Crystal record: Nb2Co3Ru (R-3m)

This crystal was modelled from TaCo2 (Fd-3m) by replacing 25% of the Co by Ru in an ordered pattern, then replacing Ta by Nb.

We optimised the atoms and lattice with plane-wave PBEsol in VASP, keeping the symmetry. For comparison we relaxed it with the machine-learned potential PET-OMat-S.

Computing times, on virtual CPUs of a shared Intel Xeon server
Method | k-points | One run
PBEsol (VASP) | 9×9×9 | 76 s on 2 CPUs
RPA@r2SCAN (VASP) | n/a | 80 min on 16 CPUs
PET-OMat-S | n/a | under 1 s on 1 CPU
One run is the wall time to compute the 6-atom cell from scratch, at fixed geometry with those k-points, plus any analysis of its bands, orbitals and charges, which differs between methods. The RPA's time for a cell covers about twenty starts of its program, on the primitive cell and several k-meshes, which count as one run.

A machine-learned potential finds that this structure, once disturbed, distorts and gains at least 7 meV per atom. The properties listed below are for a state with no moment on Co. The density of states is a broadened average over interpolated bands, and can be 20% or more from the value at the Fermi level itself. The k-mesh alone can make changes of about 3% in the density of states, so its trend here is hardly resolved.

Property | PBEsol | PET-OMat-S
Formation energy (eV/atom) | −0.163 | −0.125
Volume per atom (Å³) | 12.94 | 13.44
Bulk modulus (GPa) | 266 | 223
Density of states within 0.4 eV of E_F (states/eV per atom) | 1.45 | n/a
Shear modulus (GPa) | 117 | 98
Debye temperature from elasticity (K) | 488 | 449

It has no band gap in PBEsol, and the states at the Fermi level are mainly Co d and Nb d.

At 0 K, PBEsol finds it unstable, with imaginary vibration at the zone centre (down to 86i cm⁻¹). The RPA's numerical error is about 5 meV per atom in a crystal with a clear gap and 15 in one without, or at times three times that, so it doesn't resolve smaller differences. Its formation energies count from magnetic elements whose own energies can be 0.1 to 0.2 eV per atom off. In RPA@r2SCAN (VASP), at the PBEsol geometry and so with some strain energy, this crystal's formation energy from the elements is −0.096 eV/atom.

data_Nb2Co3Ru
_symmetry_space_group_name_H-M 'R-3m'
_symmetry_Int_Tables_number 166
_cell_length_a 4.74
_cell_length_b 4.74
_cell_length_c 11.975
_cell_angle_alpha 90
_cell_angle_beta 90
_cell_angle_gamma 120
loop_
_atom_site_label
_atom_site_fract_x
_atom_site_fract_y
_atom_site_fract_z
Ru1 0 0 0.5
Co1 0 0.5 0
Nb1 0 0 0.1222